Computed properties of HfSn5N8 (Pm)

This crystal was derived from GeSi5N8 (Pm; itself made from Si3N4 by substitution) by replacing Ge by Hf, then replacing Si by Sn.

How was it computed?
PBE: plane-wave DFT (our DFT code), gave the structure
B3LYP: hybrid DFT (our DFT code), at the PBE geometry
MACE-MPA-0: machine-learned potential, relaxed for itself

Computing times, on virtual CPUs of a shared Intel Xeon (Granite Rapids) server
Method | k-points | One run
PBE (our DFT code) | 4×9×4 | 4.6 min on 1 CPU
mBJ (VASP) | 4×9×4 | not given
B3LYP (our DFT code) | 2×5×2 | 7.4 min on 1 CPU
MACE-MPA-0 | n/a | under 1 s on 1 CPU
One run is the wall time to compute the 14-atom cell from scratch, at fixed geometry with those k-points, plus any analysis of its bands, orbitals and charges, which differs between methods.

Where are the atoms?
data_HfSn5N8
_symmetry_space_group_name_H-M 'Pm'
_symmetry_Int_Tables_number 6
_cell_length_a 8.638
_cell_length_b 3.478
_cell_length_c 8.945
_cell_angle_alpha 90
_cell_angle_beta 117.59
_cell_angle_gamma 90
loop_
_atom_site_label
_atom_site_fract_x
_atom_site_fract_y
_atom_site_fract_z
N1 0.6555 0 0.3257
N2 0.3471 0.5 0.6758
N3 0.6996 0 0.7046
N4 0.9954 0.5 0.6313
N5 0.6912 0.5 0.0195
N6 0.2861 0 0.9809
N7 0.3098 0.5 0.3106
N8 0.0143 0 0.3412
Sn1 0.8435 0 0.5725
Sn2 0.2487 0.5 0.8443
Sn3 0.6104 0.5 0.7621
Sn4 0.391 0 0.2437
Sn5 0.7561 0 0.1586
Hf1 0.1515 0.5 0.4291

What does the calculation predict?
Band gap (eV): PBE gives 0.38, B3LYP gives 1.81
Formation energy (eV/atom): PBE gives 0.056, MACE-MPA-0 gives −0.056
Volume per atom (Å³): PBE gives 17.01, MACE-MPA-0 gives 16.87
Harmonic-mean electron mass (m_e): PBE gives 0.146

In PBE the gap is nearly direct; the valence edge is mainly N p; the conduction edge is mainly Sn s and N s. In VASP, PBE gives a formation energy of 0.014 eV/atom.

What is known of its stability?
At 0 K, MACE-MPA-0 finds it unstable, with imaginary vibration at the zone centre (down to 36i cm⁻¹). In PBE it is unstable against its elements.